Relaxed structures: AlBP2

Biaxial strain was applied to AlBP2 in the (11-20) plane. Positive strain is tensile. The atoms and the rest of the lattice relaxed, so that the only stress is the imposed one.

AlBP2 (P3m1), -1% biaxial strain in the (11-20) plane, relaxed in PBEsol (Quantum ESPRESSO):
{"group": "Cm", "cell": {"a": 5.978, "b": 3.504, "c": 5.929, "beta": 90.0}, "sites": [["Al", "2a", 0.3326, 0, 0.0071], ["B", "2a", 0.1663, 0.5, 0.5041], ["P", "2a", 0.1683, 0.5, 0.8354], ["P", "2a", 0.3328, 0, 0.4034]]}

AlBP2 (P3m1), -1% biaxial strain in the (11-20) plane, relaxed in PBE (VASP):
{"group": "Cm", "cell": {"a": 6.034, "b": 3.536, "c": 5.955, "beta": 90.0}, "sites": [["Al", "2a", 0.3327, 0, 0.0057], ["B", "2a", 0.1662, 0.5, 0.505], ["P", "2a", 0.1682, 0.5, 0.8366], ["P", "2a", 0.3329, 0, 0.4027]]}

AlBP2 (P3m1), -0.5% biaxial strain in the (11-20) plane, relaxed in PBEsol (Quantum ESPRESSO):
{"group": "Cm", "cell": {"a": 6.008, "b": 3.495, "c": 5.959, "beta": 90.0}, "sites": [["Al", "2a", 0.333, 0, 0.007], ["B", "2a", 0.1665, 0.5, 0.5045], ["P", "2a", 0.1674, 0.5, 0.8352], ["P", "2a", 0.3331, 0, 0.4033]]}

AlBP2 (P3m1), -0.5% biaxial strain in the (11-20) plane, relaxed in PBE (VASP):
{"group": "Cm", "cell": {"a": 6.064, "b": 3.527, "c": 5.985, "beta": 90.0}, "sites": [["Al", "2a", 0.333, 0, 0.0056], ["B", "2a", 0.1664, 0.5, 0.5054], ["P", "2a", 0.1674, 0.5, 0.8364], ["P", "2a", 0.3331, 0, 0.4026]]}

AlBP2 (P3m1), +0.5% biaxial strain in the (11-20) plane, relaxed in PBEsol (Quantum ESPRESSO):
{"group": "Cm", "cell": {"a": 6.068, "b": 3.478, "c": 6.019, "beta": 90.0}, "sites": [["Al", "2a", 0.1663, 0.5, 0.9933], ["B", "2a", 0.3332, 0, 0.4947], ["P", "2a", 0.1665, 0.5, 0.5969], ["P", "2a", 0.334, 0, 0.1651]]}

AlBP2 (P3m1), +0.5% biaxial strain in the (11-20) plane, relaxed in PBE (VASP):
{"group": "Cm", "cell": {"a": 6.125, "b": 3.511, "c": 6.045, "beta": 90.0}, "sites": [["Al", "2a", 0.1662, 0.5, 0.9947], ["B", "2a", 0.3333, 0, 0.4938], ["P", "2a", 0.1667, 0.5, 0.5975], ["P", "2a", 0.3338, 0, 0.1639]]}

AlBP2 (P3m1), +1% biaxial strain in the (11-20) plane, relaxed in PBEsol (Quantum ESPRESSO):
{"group": "Cm", "cell": {"a": 6.098, "b": 3.471, "c": 6.049, "beta": 90.0}, "sites": [["Al", "2a", 0.1658, 0.5, 0.9936], ["B", "2a", 0.3331, 0, 0.4942], ["P", "2a", 0.1665, 0.5, 0.597], ["P", "2a", 0.3345, 0, 0.1652]]}

AlBP2 (P3m1), +1% biaxial strain in the (11-20) plane, relaxed in PBE (VASP):
{"group": "Cm", "cell": {"a": 6.156, "b": 3.503, "c": 6.075, "beta": 90.0}, "sites": [["Al", "2a", 0.1658, 0.5, 0.995], ["B", "2a", 0.3331, 0, 0.4934], ["P", "2a", 0.1667, 0.5, 0.5976], ["P", "2a", 0.3344, 0, 0.164]]}

AlBP2 (P3m1), +1% biaxial strain in the (11-20) plane, other dimensions held, relaxed in PBEsol (Quantum ESPRESSO):
{"group": "Cm", "cell": {"a": 6.098, "b": 3.486, "c": 6.049, "beta": 90.0}, "sites": [["Al", "2a", 0.1659, 0.5, 0.9939], ["B", "2a", 0.3333, 0, 0.4941], ["P", "2a", 0.1667, 0.5, 0.597], ["P", "2a", 0.334, 0, 0.165]]}

AlBP2 (P3m1), +1% biaxial strain in the (11-20) plane, other dimensions held, relaxed in PBE (VASP):
{"group": "Cm", "cell": {"a": 6.156, "b": 3.519, "c": 6.075, "beta": 90.0}, "sites": [["Al", "2a", 0.1664, 0.5, 0.9952], ["B", "2a", 0.3328, 0, 0.4934], ["P", "2a", 0.1663, 0.5, 0.5976], ["P", "2a", 0.3344, 0, 0.1638]]}
